Relaxed structures: CsHgBiF6

One point defect at a time was put into CsHgBiF6: F vacancy; F interstitial. The perfect cell has 27 atoms. Its lattice was held, and the atoms relaxed.

CsHgBiF6 (P312), relaxed in HSE06:
{"group": "P312", "cell": {"a": 6.294, "c": 6.23}, "sites": [["Bi", "1d", "1/3", "2/3", 0.5], ["Cs", "1a", 0, 0, 0], ["F", "6l", 0.0064, 0.3879, 0.6921], ["Hg", "1f", "2/3", "1/3", 0.5]]}

CsHgBiF6 (P312), relaxed in r2SCAN+rVV10:
{"group": "P312", "cell": {"a": 6.261, "c": 5.925}, "sites": [["Bi", "1d", "1/3", "2/3", 0.5], ["Cs", "1a", 0, 0, 0], ["F", "6l", 0.0056, 0.389, 0.7036], ["Hg", "1f", "2/3", "1/3", 0.5]]}

A neutral F vacancy in CsHgBiF6 (P312), 27-atom cell, spin-polarized, relaxed in HSE06:
26
Lattice="6.2939 0 6.2297 -3.1469 5.4507 6.2297 -3.1469 -5.4507 6.2297" pbc="T T T"
F 2.241 -0.149 4.134
F -0.994 -1.936 4.32
Cs 6.05 -0.106 6.297
Cs 0.33 -0.244 6.425
F -2.054 3.017 7.849
F -2.027 -3.267 8.13
F 1.28 2.125 8.091
F 3.799 -0.349 8.274
F 1.399 -2.068 8.375
F -2.102 -0.339 8.431
Bi -0.062 3.644 9.106
Bi -3.22 -1.861 9.286
Hg -3.176 1.803 9.297
Hg -0.027 -3.63 9.426
Hg 3.231 1.888 9.408
Bi 3.151 -1.829 9.71
F -3.989 0.02 10.346
F -1.139 2.229 10.425
F -1.309 -2.126 10.535
F 1.566 3.566 10.49
F 2.329 0.109 10.617
F 1.833 -3.535 10.701
Cs -0.059 0.222 12.43
F 1.858 -1.581 13.83
F -2.446 0.126 14.319
F 1.006 2.167 14.591

A neutral F vacancy in CsHgBiF6 (P312), 27-atom cell, spin-polarized, relaxed in PBEsol:
26
Lattice="6.2394 0 6.1432 -3.1197 5.4035 6.1432 -3.1197 -5.4035 6.1432" pbc="T T T"
F 2.232 -0.06 4.177
F -1.08 -1.9 4.263
Cs 6.094 -0.012 6.212
Cs 0.197 -0.152 6.329
F -1.841 3.105 7.773
F 3.73 -0.209 8
F 1.248 2.137 7.982
F -2.054 -3.275 8.067
F 1.281 -2.104 8.103
F -2.207 -0.314 8.266
Bi -0.004 3.605 9.107
Hg -3.116 1.801 9.165
Hg -0.051 -3.584 9.287
Bi -3.259 -1.854 9.251
Hg 3.278 1.89 9.273
Bi 3.129 -1.811 9.386
F -4.034 0.005 10.269
F -1.202 2.099 10.342
F -1.313 -2.045 10.442
F 1.747 3.466 10.442
F 1.862 -3.395 10.52
F 2.387 -0.024 10.487
Cs -0.033 0.111 12.249
F 1.671 -1.71 13.728
F -2.439 0.03 14.116
F 1.185 2.115 14.208

A neutral F vacancy in CsHgBiF6 (P312), 27-atom cell, spin-polarized, relaxed in r2SCAN:
26
Lattice="6.2688 0 6.1401 -3.1344 5.4289 6.1401 -3.1344 -5.4289 6.1401" pbc="T T T"
F -0.877 -1.832 4.15
F 2.239 -0.158 4.106
Cs 6.021 -0.176 6.238
Cs 0.345 -0.215 6.379
F -1.996 2.887 7.623
F 1.321 2.186 7.901
F -1.964 -3.247 7.981
F 3.734 -0.358 8.171
F 1.411 -2.027 8.349
F -2.017 -0.321 8.431
Bi -0.089 3.62 8.948
Bi -3.232 -1.878 9.132
Hg -3.187 1.759 9.125
Hg 3.238 1.911 9.242
Hg -0.031 -3.608 9.333
Bi 3.149 -1.795 9.679
F -4.085 -0.026 10.158
F -1.174 2.202 10.274
F 1.544 3.5 10.338
F 2.246 0.183 10.432
F -1.392 -2.175 10.472
F 1.832 -3.546 10.599
Cs -0.105 0.214 12.251
F 2.022 -1.487 13.476
F -2.452 0.127 14.103
F 0.939 2.167 14.433

A neutral F interstitial in CsHgBiF6 (P312), 27-atom cell, spin-polarized, relaxed in HSE06:
28
Lattice="6.2939 0 6.2297 -3.1469 5.4507 6.2297 -3.1469 -5.4507 6.2297" pbc="T T T"
F -1.444 -1.827 3.959
F -1.126 2.203 4.377
F 2.308 0.247 4.534
Cs -0.086 0.236 6.371
F 3.156 -1.816 6.705
F -1.872 -3.321 8.138
F -2.483 0.043 8.139
F 0.999 -1.983 8.284
F 4.08 0.13 8.295
F 0.941 2.205 8.643
F -1.708 3.532 8.645
Bi 3.146 -1.818 8.843
Bi -3.146 -1.815 9.302
Hg 0.017 -3.636 9.469
Hg -3.156 1.833 9.472
Hg 3.138 1.802 9.469
Bi 0 3.633 10.029
F 2.283 -3.284 10.191
F 2.301 -0.34 10.188
F -1.339 -2.079 10.607
F -3.824 -0.123 10.609
F -1.371 1.878 10.767
F 2.209 3.323 10.764
Cs -0.155 -0.191 12.598
Cs -6.053 -0.039 12.599
F 1.21 -2.169 14.366
F 1.211 1.848 14.527
F -2.38 -0.287 14.874

A neutral F interstitial in CsHgBiF6 (P312), 27-atom cell, spin-polarized, relaxed in PBEsol:
28
Lattice="6.2394 0 6.1432 -3.1197 5.4035 6.1432 -3.1197 -5.4035 6.1432" pbc="T T T"
F -1.416 -1.795 3.848
F -1.204 2.142 4.402
F 2.178 0.201 4.486
Cs -0.124 0.245 6.344
F 3.099 -1.813 6.353
F -1.894 -3.221 8.04
F -2.512 -0.025 8.032
F 4.011 0.167 8.027
F 0.948 -1.979 8.056
Bi 3.11 -1.801 8.61
F 0.939 2.16 8.582
F -1.713 3.512 8.578
Hg 0.031 -3.633 9.338
Bi -3.113 -1.796 9.286
Hg -3.123 1.845 9.335
Hg 3.091 1.785 9.344
F 2.262 -3.269 10.013
F 2.274 -0.325 10.017
Bi -0.003 3.596 10.037
F -1.239 -2.122 10.547
F -3.799 -0.015 10.536
F -1.27 1.771 10.616
F 2.202 3.387 10.65
Cs -0.059 -0.231 12.437
Cs -5.995 0.023 12.463
F 1.291 -2.162 14.182
F 1.232 1.827 14.187
F -2.324 -0.276 14.739

A neutral F interstitial in CsHgBiF6 (P312), 27-atom cell, spin-polarized, relaxed in r2SCAN:
28
Lattice="6.2688 0 6.1401 -3.1344 5.4289 6.1401 -3.1344 -5.4289 6.1401" pbc="T T T"
F -1.435 -1.758 3.84
F 2.154 0.2 4.448
F -1.263 2.038 4.399
Cs -2.951 -5.309 6.324
Cs -0.199 0.09 6.315
F 3.12 -1.821 6.389
F 0.991 -2.043 8.049
F 3.981 0.164 8.024
F -1.932 -3.12 8.073
F -2.6 -0.116 8.07
Bi 3.133 -1.808 8.609
F 0.959 2.18 8.552
F -1.724 3.512 8.551
Hg 0.036 -3.657 9.342
Hg 3.085 1.801 9.337
Hg -3.12 1.859 9.336
Bi -3.133 -1.809 9.396
F 2.329 -3.303 9.985
F 2.256 -0.361 9.993
Bi -0.001 3.618 9.994
F -1.135 -2.114 10.547
F -3.874 0.072 10.54
F -1.251 1.759 10.579
F 2.23 3.464 10.589
Cs 0.026 -0.215 12.456
F 1.401 -2.193 14.212
F 1.284 1.894 14.174
F -2.366 -0.261 14.695
